Computed properties of BaMgGe (F-43m)

This crystal was modelled from CaMgGe (F-43m; itself made from Mg2Si by substitution) by replacing Ca by Ba.

How was it computed?
The geometry is from PBEsol (GPAW, 550 eV cutoff) under symmetry constraints. Single-point runs followed with G0W0@PBE (VASP). Values from the machine-learned potential SevenNet-l3i5 follow a separate relaxation.

Computing times, on virtual CPUs of a shared server
Method | k-points | One run
PBEsol (GPAW) | 7×7×7 | 56 s on 1 CPU
r2SCAN (VASP) | 7×7×7 | not given
HSEsol (VASP) | 4×4×4 | not given
G0W0@PBE (VASP) | 3×3×3 | not given
SevenNet-l3i5 | n/a | under 1 s on 1 CPU
One run is the wall time to compute the 3-atom cell from scratch, at fixed geometry with those k-points, plus any analysis of its bands, orbitals and charges, which differs between methods.

A machine-learned potential finds that this structure, once disturbed, distorts and gains at least 38 meV per atom. The G0W0@PBE k-mesh misses a band edge, which was reached by a step of 0.22 eV along the PBEsol bands.

What does the calculation predict?
Band gap (eV): PBEsol gives 0.05, G0W0@PBE gives 0.35
Formation energy (eV/atom): PBEsol gives −0.362, SevenNet-l3i5 gives −0.378
Volume per atom (Å³): PBEsol gives 31.75, SevenNet-l3i5 gives 33.08
Bulk modulus (GPa): PBEsol gives 34, SevenNet-l3i5 gives 39

What is known of its stability?
At 0 K, PBEsol finds no imaginary vibration at the zone centre, though r2SCAN in the program VASP finds almost no stiffness against one strain.

Where are the atoms?
The crystal is cubic (F-43m). Its primitive cell in JSON:
{"lattice_angstrom": [[-5.1264, 0.0, 0.0], [-2.5632, -4.4396, 0.0], [-2.5632, -1.4799, 4.1857]], "species": ["Mg", "Ba", "Ge"], "fractional": [[0.25, 0.25, 0.25], [0.75, 0.75, 0.75], [0.0, 0.0, 0.0]]}